Relaxed structures from a DFT study of SiGe (F-43m) with Pb on 6.25% of the Ge sites (1.5×10²¹ cm⁻³); ordered alloy, periodic array of neutral dopants, at the undoped r2SCAN lattice

They can include metastable forms, forms that only their symmetry keeps from distorting, and reference structures, such as a clean host or a free molecule. Many lattices were held, and may come from another functional.

A doped cell (Ge15PbSi16), relaxed in r2SCAN on the undoped crystal's lattice:
{"group": "I-43m", "cell": {"a": 11.094}, "sites": [["Ge", "6b", 0, 0, 0.5], ["Ge", "24g", 0, 0.2525, 0.7475], ["Pb", "2a", 0, 0, 0], ["Si", "8c", 0.134, 0.134, 0.134], ["Si", "24g", 0.1236, 0.1236, 0.6247]]}
